Crystal record: TlCoTiO4 (Pnma)

The starting structure is that of AgCuVO4 (Pnma), with Cu replaced by Co, Ag replaced by Tl, and V replaced by Ti.

VASP relaxed the atoms and the lattice in PBE+U, with PBE PAW potentials (O, Ti_pv, Co, Tl_d), a 520 eV cutoff, Gaussian smearing of 0.05 eV, U = 3.32 eV on Co d and 3×3×4 k-points along the computed cell's own vectors. r2SCAN was run once at that geometry, with no U, from the same starting spins. The spins are collinear and spin–orbit coupling is left out, so no moment has an orbital part. An atom's moment is the part within a sphere round it, so the atoms' moments needn't add up to the cell's. In a test, such moments on V to Ni lay typically 0.2 to 0.4 μB from measured ordered moments. In a test, a search of spin orders like the one below ended with antiparallel spins for three in four known antiferromagnets, and with parallel ones for seven in eight ferromagnets.

Computing times, on virtual CPUs of a shared Intel Xeon server
Method | k-points | Work | Runs | Total CPU time
PBE+U (VASP) | 3×3×4 | 1 cell of 28 atoms, relaxed | 19 | 20 h
r2SCAN (VASP) | 3×3×4 | 1 cell of 28 atoms, fixed geometry | 1 | 2 h
A total includes any relaxation, mostly from another method's geometry, and further runs for band edges, spin states, other properties or references, whose cells and meshes can differ.

A machine-learned potential finds that the relaxed structure, once disturbed, distorts and gains about 65 meV per atom or more. In a metal, r2SCAN tends to overstate moments. The PBE+U formation energy is against the pure elements, each relaxed by the same method but with no U on Co. It includes the fitted corrections of Wang et al. (2021) that the Materials Project uses: −0.687 eV for each O and −1.638 eV for each Co. In a test on known compounds, such values lay typically 0.05 eV per atom from measured enthalpies, and over 0.18 in one case of ten. It doesn't show whether the crystal is stable against other compounds.

The crystal is orthorhombic (Pnma). Its 28-atom cell in fractional coordinates:
a, b, c = 9.653, 7.124, 5.535 Å; α, β, γ = 90°, 90°, 90°
O 0.8762 0.75 0.9338
O 0.6238 0.25 0.4338
O 0.1238 0.25 0.0662
O 0.3762 0.75 0.5662
O 0.8873 0.25 0.7695
O 0.6127 0.75 0.2695
O 0.1127 0.75 0.2305
O 0.3873 0.25 0.7305
O 0.6184 0.5522 0.7824
O 0.8816 0.4478 0.2824
O 0.3816 0.0522 0.2176
O 0.1184 0.9478 0.7176
O 0.3816 0.4478 0.2176
O 0.1184 0.5522 0.7176
O 0.6184 0.9478 0.7824
O 0.8816 0.0522 0.2824
Ti 0.6832 0.75 0.9578
Ti 0.8168 0.25 0.4578
Ti 0.3168 0.25 0.0422
Ti 0.1832 0.75 0.5422
Co 0.5 0 0.5
Co 0 0 0
Co 0.5 0.5 0.5
Co 0 0.5 0
Tl 0.8506 0.75 0.4647
Tl 0.6494 0.25 0.9647
Tl 0.1494 0.25 0.5353
Tl 0.3506 0.75 0.0353

Spin moments in μB, in the same order of atoms:
PBE+U: −0.06 0.06 −0.06 0.06 −0.04 0.04 −0.04 0.04 0.04 −0.04 0.04 −0.04 0.04 −0.04 0.04 −0.04 0.03 −0.03 0.03 −0.03 2.74 −2.74 2.74 −2.74 −0.01 0.01 −0.01 0.01
r2SCAN: −0.10 0.10 −0.10 0.10 −0.07 0.07 −0.07 0.07 0.09 −0.09 0.09 −0.09 0.09 −0.09 0.09 −0.09 0.03 −0.03 0.03 −0.03 2.76 −2.76 2.76 −2.76 −0.03 0.03 −0.03 0.03

Net spin moment of the 28-atom cell: PBE+U gives 0.00 μB, r2SCAN gives 0.00 μB
Formation energy: PBE+U gives −2.027 eV/atom
Volume: PBE+U gives 13.59 Å³ per atom

In PBE+U the state given has antiparallel spins that cancel, and no gap or one of under 0.1 eV. Its spins started with sizes of 4 μB on Co. The crystal was first relaxed from a start with parallel spins, and two other patterns of signs were then tried at that geometry. The lower lay 1 meV per atom of Co below the first state, so it was relaxed in its turn and is the one given. The first had parallel spins, with a net moment of 12.07 μB for this cell. So small a difference leaves the true order open. The same was done from low starting moments on Co, which ended 86 meV per atom higher, with up to 1.1 μB on Co. The relaxation kept the symmetry of the atoms and their starting spins. Any distortions of under 0.02 Å were then averaged out.